Computed properties of HgAlSbTe (R3m)

This crystal was built from ZnAlSbTe (R3m) by replacing Zn by Hg.

Method
The geometry is from r2SCAN (VASP, 450 eV cutoff) under symmetry constraints. Single-point runs followed with G0W0@r2SCAN (VASP).

Computing times, on virtual CPUs of a shared Intel Xeon server
Method | k-points | One run
r2SCAN (VASP) | 8×8×8 | not given
SCAN (GPAW) | 8×8×8 | 13 min on 2 CPUs
TASK (VASP) | 8×8×8 | not given
TPSSh (VASP) | 5×5×5 | not given
HSE06 (VASP) | 5×5×5 | not given
G0W0@r2SCAN (VASP) | 4×4×4 | not given
evGW0@r2SCAN (VASP) | 3×3×3 | not given
One run is the wall time to compute the 4-atom cell from scratch, at fixed geometry with those k-points, plus any analysis of its bands, orbitals and charges, which differs between methods.

The G0W0@r2SCAN gap is rough, as its basis and k-mesh aren't fully converged. Spin-orbit coupling is left out of the gap, though the crystal holds Hg, Sb and Te. A mobility here is the drift mobility that phonons alone allow, with no impurities, defects or alloy disorder; a Hall mobility can be 0.6 to 2 times that. It is from the Boltzmann equation at the r2SCAN geometry, with bands fitted to a separate HSE06 run and spin–orbit coupling added. The phonons and couplings are PBEsol's, as the program for them takes no meta-GGA. The phonons are adjusted to match the speeds of sound and zone-centre vibrations of r2SCAN (VASP), and PBEsol's permittivity is lowered by a rule tuned to measured ones. In tests with r2SCAN the mobility was 0.7 to 1.2 times the highest measured one for the purest crystals (Si, Ge, GaAs and InP). Across 33 crystals this ratio was typically 1.3, as it was with PBEsol, and between 0.8 and 5 in four cases out of five. A change of under about 10% can be numerical.

Structure
The crystal is trigonal (R3m). Its primitive cell in fractional coordinates:
a, b, c = 4.477, 4.477, 7.852 Å; α, β, γ = 106.56°, 90°, 120°
Al 0.4963 0.9926 0.489
Hg 0.004 0.0079 0.0119
Sb 0.1271 0.2542 0.3814
Te 0.6149 0.2298 0.8447

Stability
At 0 K, r2SCAN finds no imaginary vibration at the zone centre, though the machine-learned potential PET-OMAD-S+D3(BJ) finds a vibration that is very soft or unstable.

Properties
Method | Band gap (eV) | Formation energy (eV/atom) | Volume per atom (Å³) | Electron mobility at 300 K (mean over directions), in cm²/(V s)
r2SCAN | 0.54 | −0.242 | 32.17 | 3238
G0W0@r2SCAN | 0.97 | n/a | n/a | n/a

In r2SCAN the gap is direct; the valence edge is mainly Te p and Sb p; the conduction edge is mainly Hg s and Te s. The self-consistent evGW0@r2SCAN in the program VASP gives a band gap of 1.02 eV. All-electron LDA (VWN) in the program FLEUR disagrees on the band gap, giving 0.00 eV. PBEsol in the program Quantum ESPRESSO disagrees on the band gap, giving 0.15 eV.